Relaxed structures: InGaB2As4

In InGaB2As4, a fraction x of the As atoms was replaced by P. Every composition used one cell of 16 atoms with 8 of these sites, and the atoms and the lattice relaxed.

InGaB2As4 (Cm), relaxed in PBEsol (VASP):
{"group": "Cm", "cell": {"a": 12.312, "b": 3.699, "c": 6.674, "beta": 98.89}, "sites": [["As", "2a", 0.1756, 0, 0.0832], ["As", "2a", 0.2074, 0.5, 0.5285], ["As", "2a", 0.4147, 0.5, 0.2622], ["As", "2a", 0.454, 0, 0.8656], ["B", "2a", 0.0025, 0, 0.0207], ["B", "2a", 0.2434, 0.5, 0.2302], ["Ga", "2a", 0.2555, 0, 0.7589], ["In", "2a", 0.4968, 0, 0.5008]]}

InGaB2As2P2 (P1), relaxed in PBEsol (VASP):
16
Lattice="-6.074 1.799 -0.0406 0.001 7.1993 -0.001 1.0629 3.6007 -6.4225" pbc="T T T"
B 1.029 3.604 -6.351
B 1.029 7.204 -6.351
As -2.982 5.404 -5.929
As -2.981 9.004 -5.929
B -2.341 7.202 -4.907
B -2.34 10.802 -4.907
As -0.264 3.588 -4.734
As -0.264 7.187 -4.735
In -5.522 3.586 -3.189
In -5.521 7.185 -3.19
P -3.038 3.604 -3.051
P -3.038 7.204 -3.051
Ga -2.66 1.805 -1.615
Ga -2.66 5.405 -1.615
P -0.431 1.806 -0.875
P -0.43 5.406 -0.875

InGaB2P4 (P1), relaxed in PBEsol (VASP):
16
Lattice="-5.8736 1.7602 -0.0479 0.0005 7.0425 -0.0001 1.0188 3.5214 -6.3119" pbc="T T T"
B -4.845 5.282 -6.219
B -4.845 8.803 -6.219
P -2.886 5.282 -5.811
P -2.886 8.803 -5.811
B -2.23 7.042 -4.894
B -2.23 10.564 -4.894
P -0.263 3.522 -4.689
P -0.263 7.043 -4.689
In 0.466 5.282 -3.143
In 0.466 8.803 -3.143
P -2.938 3.521 -3.024
P -2.938 7.042 -3.024
Ga -2.624 1.76 -1.544
Ga -2.623 5.281 -1.544
P -0.397 1.761 -0.826
P -0.397 5.282 -0.826
